Trigonal BaSe2O6 from first principles

BaSe2O6 was modelled from CaS2O6 (R3) by replacing Ca by Ba, then replacing S by Se.

We optimised the atoms and lattice with plane-wave rVV10 in our DFT code, keeping the symmetry. For comparison we relaxed it with the hybrid HSE06+D3(BJ) (our DFT code), the machine-learned potential SevenNet-0+D3(BJ) and r2SCAN+D3(BJ) (VASP).

Computing times, on virtual CPUs of a shared AMD EPYC server
Method | k-points | One run
rVV10 (our DFT code) | 6×6×6 | 58 s on 1 CPU
r2SCAN+D3(BJ) (VASP) | 6×6×6 | not given
HSE06+D3(BJ) (our DFT code) | 3×3×3 | 61 s on 1 CPU
SevenNet-0+D3(BJ) | n/a | under 1 s on 1 CPU
One run is the wall time to compute the 9-atom cell from scratch, at fixed geometry with those k-points, plus any analysis of its bands, orbitals and charges, which differs between methods. Semilocal runs correct the energies, forces and stresses of HSE06+D3(BJ) (our DFT code) for a coarse k-mesh, and a single run's time leaves them out.

HSE06+D3(BJ) (our DFT code): In tests on layered crystals, this functional made a layer's own lattice about 1% too small, and put the layers about 3% too close. The HSE06+D3(BJ) k-mesh is coarse, which can put its gap about 0.05 eV off. The geometry comes from the rVV10 functional, which tends to make lattice constants too large, by up to about 3%.

The crystal is trigonal (R3). Its primitive cell in POSCAR format:
BaSe2O6
1.0
3.2312 1.8656 5.9641
-3.2312 1.8656 5.9641
0 -3.7311 5.9641
O Se Ba
6 2 1
Direct
0.2841 0.6874 0.7458
0.6874 0.7458 0.2841
0.7458 0.2841 0.6874
0.8822 0.4712 0.9276
0.4712 0.9276 0.8822
0.9276 0.8822 0.4712
0.7389 0.7389 0.7389
0.594 0.594 0.594
0.0001 0.0001 0.0001

Ba has 6 O at 2.70 to 2.71 Å; Se has 3 O at 1.67 Å.

Property | rVV10 | HSE06+D3(BJ) | SevenNet-0+D3(BJ) | r2SCAN+D3(BJ)
Band gap (eV) | 2.09 | 4.42 | n/a | 3.07
Formation energy (eV/atom) | −1.145 | −1.118 | −1.155 | −1.223
Volume per atom (Å³) | 23.97 | 23.49 | 23.39 | 23.79
Bulk modulus (GPa) | n/a | n/a | 9 | n/a
Harmonic-mean electron mass (m_e) | 1.491 | 1.680 | n/a | 1.718

In rVV10 the gap is direct; the valence edge is mainly O p; the conduction edge is mainly O p and Se s.

At 0 K, rVV10 finds almost no stiffness against one strain, though optPBE-vdW in the program VASP finds no imaginary vibration at the zone centre.